Relaxed structures: MoPt2

Films of MoPt2 with (010) faces were cut to different thicknesses. Each has the bulk's composition, and bare surfaces. The in-plane lattice was held at the bulk's, and all atoms relaxed.

The (010) surface of MoPt2 (Immm), 3.9 Å film, relaxed in PBEsol (VASP):
6
Lattice="8.2619 0 0 0 2.7453 0 0 0 14.9659" pbc="T T F"
Pt 2 1.373 6.146
Pt 6.262 1.373 6.146
Mo 0 0 7.274
Mo 4.131 1.373 7.692
Pt 2.131 0 8.82
Pt 6.131 0 8.82

The (010) surface of MoPt2 (Immm), 5.9 Å film, relaxed in PBEsol (VASP):
9
Lattice="8.2619 0 0 0 2.7453 0 0 0 16.9319" pbc="T T F"
Pt 1.394 1.373 6.558
Mo 4.131 1.373 6.589
Pt 6.868 1.373 6.558
Mo 0 0 8.466
Pt 2.788 0 8.466
Pt 5.474 0 8.466
Mo 4.131 1.373 10.343
Pt 1.394 1.373 10.374
Pt 6.868 1.373 10.374

The (010) surface of MoPt2 (Immm), 7.9 Å film, relaxed in PBEsol (VASP):
12
Lattice="8.2619 0 0 0 2.7453 0 0 0 18.8978" pbc="T T F"
Pt 1.428 1.373 6.536
Pt 6.834 1.373 6.536
Mo 4.131 1.373 6.641
Mo 0 0 8.392
Pt 2.793 0 8.501
Pt 5.469 0 8.501
Pt 1.338 1.373 10.396
Pt 6.924 1.373 10.396
Mo 4.131 1.373 10.505
Mo 0 0 12.257
Pt 2.703 0 12.361
Pt 5.559 0 12.361

The (010) surface of MoPt2 (Immm), 9.8 Å film, relaxed in PBEsol (VASP):
15
Lattice="8.2619 0 0 0 2.7453 0 0 0 20.8637" pbc="T T F"
Pt 1.421 1.373 6.529
Pt 6.841 1.373 6.529
Mo 4.131 1.373 6.634
Mo 0 0 8.41
Pt 2.779 0 8.49
Pt 5.483 0 8.49
Pt 1.332 1.373 10.432
Mo 4.131 1.373 10.432
Pt 6.93 1.373 10.432
Pt 2.779 0 12.373
Pt 5.483 0 12.373
Mo 0 0 12.454
Mo 4.131 1.373 14.23
Pt 1.421 1.373 14.335
Pt 6.841 1.373 14.335
